Relaxed structures: AgAlSe2

In AgAlSe2, one Ag atom in 8 was replaced by Ni, In or Bi. All runs used one cell of 32 atoms, in which the atoms and the lattice relaxed.

Ni substituting for Ag in AgAlSe2 (I-42d), 1 in 8, spin-polarized, relaxed in r2SCAN (VASP):
{"group": "I-4", "cell": {"a": 8.42, "c": 21.782}, "sites": [["Ag", "2a", 0, 0, 0], ["Ag", "2c", 0, 0.5, 0.25], ["Ag", "2d", 0, 0.5, 0.75], ["Ag", "8g", 0.2386, 0.7517, 0.3768], ["Al", "4e", 0, 0, 0.2473], ["Al", "4f", 0, 0.5, 0.5015], ["Al", "8g", 0.2463, 0.7531, 0.6233], ["Ni", "2b", 0, 0, 0.5], ["Se", "8g", 0.0158, 0.2681, 0.9362], ["Se", "8g", 0.018, 0.7704, 0.6884], ["Se", "8g", 0.0188, 0.7653, 0.185], ["Se", "8g", 0.0209, 0.2539, 0.4448]]}

Ni substituting for Ag in AgAlSe2 (I-42d), 1 in 8, spin-polarized, relaxed in PBEsol (VASP):
{"group": "I-4", "cell": {"a": 8.303, "c": 21.924}, "sites": [["Ag", "2a", 0, 0, 0], ["Ag", "2c", 0, 0.5, 0.25], ["Ag", "2d", 0, 0.5, 0.75], ["Ag", "8g", 0.2371, 0.7521, 0.3771], ["Al", "4e", 0, 0, 0.247], ["Al", "4f", 0, 0.5, 0.5014], ["Al", "8g", 0.2458, 0.7535, 0.623], ["Ni", "2b", 0, 0, 0.5], ["Se", "8g", 0.0114, 0.2643, 0.9361], ["Se", "8g", 0.014, 0.767, 0.6884], ["Se", "8g", 0.015, 0.7611, 0.1847], ["Se", "8g", 0.0173, 0.2484, 0.4455]]}

In substituting for Ag in AgAlSe2 (I-42d), 1 in 8, relaxed in r2SCAN (VASP):
{"group": "I-4", "cell": {"a": 8.657, "c": 21.544}, "sites": [["Ag", "2a", 0, 0, 0], ["Ag", "2c", 0, 0.5, 0.25], ["Ag", "2d", 0, 0.5, 0.75], ["Ag", "8g", 0.2413, 0.7523, 0.8741], ["Al", "4e", 0, 0, 0.2539], ["Al", "4f", 0, 0.5, 0.0025], ["Al", "8g", 0.2436, 0.2452, 0.8726], ["In", "2b", 0, 0, 0.5], ["Se", "8g", 0.0181, 0.774, 0.1907], ["Se", "8g", 0.0197, 0.7667, 0.6859], ["Se", "8g", 0.0204, 0.2893, 0.4275], ["Se", "8g", 0.0211, 0.2704, 0.9392]]}

In substituting for Ag in AgAlSe2 (I-42d), 1 in 8, relaxed in PBEsol (VASP):
{"group": "I-4", "cell": {"a": 8.506, "c": 21.879}, "sites": [["Ag", "2a", 0, 0, 0], ["Ag", "2c", 0, 0.5, 0.25], ["Ag", "2d", 0, 0.5, 0.75], ["Ag", "8g", 0.2417, 0.7506, 0.8742], ["Al", "4e", 0, 0, 0.2538], ["Al", "4f", 0, 0.5, 0.0019], ["Al", "8g", 0.2427, 0.244, 0.8722], ["In", "2b", 0, 0, 0.5], ["Se", "8g", 0.0123, 0.7697, 0.1906], ["Se", "8g", 0.0164, 0.7624, 0.6861], ["Se", "8g", 0.0167, 0.2659, 0.939], ["Se", "8g", 0.017, 0.2861, 0.4278]]}

Bi substituting for Ag in AgAlSe2 (I-42d), 1 in 8, relaxed in r2SCAN (VASP) (doubtful: the cells may differ in a second way, such as a distortion that only some of them made, so their differences needn't come from the stated change):
32
Lattice="6.0502 6.0077 -0.0052 -6.1844 6.1418 -0.0634 -0.0139 6.0121 10.7452" pbc="T T T"
Ag -0.037 6.2 -0.008
Ag -5.43 6.626 0.296
Se 3.865 7.176 0.919
Se -1.945 7.621 1.244
Se 1.585 4.45 1.342
Se 1.623 10.483 1.391
Bi 0.14 2.234 2.417
Al 2.82 6.039 2.714
Al -3.14 6.086 2.66
Ag -0.184 8.953 2.668
Se -1.608 10.996 3.845
Se -1.51 4.887 3.899
Se 1.466 7.422 4.107
Se -4.37 7.309 4.338
Al -0.138 6.145 5.36
Ag 3.051 9.302 5.352
Al -0.175 12.179 5.394
Ag -2.965 9.466 5.529
Se -5.074 10.684 6.606
Se -1.553 13.685 6.624
Se -1.463 7.6 6.741
Se 1.086 10.605 6.682
Ag -3.048 11.82 7.873
Al -0.266 15.176 8.009
Al -0.111 9.054 8.062
Ag 2.995 11.859 8.082
Se 1.67 7.816 9.065
Se 1.34 13.844 9.182
Se -1.583 10.323 9.486
Se 4.623 10.388 9.55
Al 2.987 9.039 10.662
Al 2.787 15.055 10.656

Bi substituting for Ag in AgAlSe2 (I-42d), 1 in 8, relaxed in PBEsol (VASP) (doubtful: the cells may differ in a second way, such as a distortion that only some of them made, so their differences needn't come from the stated change):
32
Lattice="5.9528 5.9482 0.0271 -6.0274 6.0228 -0.0325 0.0159 5.9806 10.8779" pbc="T T T"
Ag -0.023 6.079 0.007
Ag -5.103 6.613 0.521
Se 3.922 7.033 0.929
Se -1.804 7.514 1.288
Se 1.519 4.415 1.394
Se 1.589 10.264 1.442
Bi 0.126 2.229 2.57
Al -3.187 6.071 2.643
Al 2.791 6 2.752
Ag -0.171 8.826 2.78
Se -1.48 4.845 3.871
Se -1.481 10.837 3.937
Se 1.495 7.404 4.194
Se -4.176 7.26 4.523
Al -0.147 6.097 5.39
Ag 3.082 9.241 5.399
Al -0.102 12.042 5.534
Ag -2.816 9.433 5.658
Se -4.94 10.517 6.696
Se -1.457 7.518 6.838
Se 1.179 10.446 6.792
Se -1.541 13.505 6.761
Ag -2.979 11.639 7.958
Al -0.069 8.934 8.181
Ag 2.985 11.718 8.196
Al -0.23 14.967 8.168
Se 1.67 7.662 9.235
Se 1.388 13.609 9.324
Se -1.508 10.259 9.593
Se 4.576 10.348 9.7
Al 2.951 8.975 10.807
Al 2.812 14.865 10.8
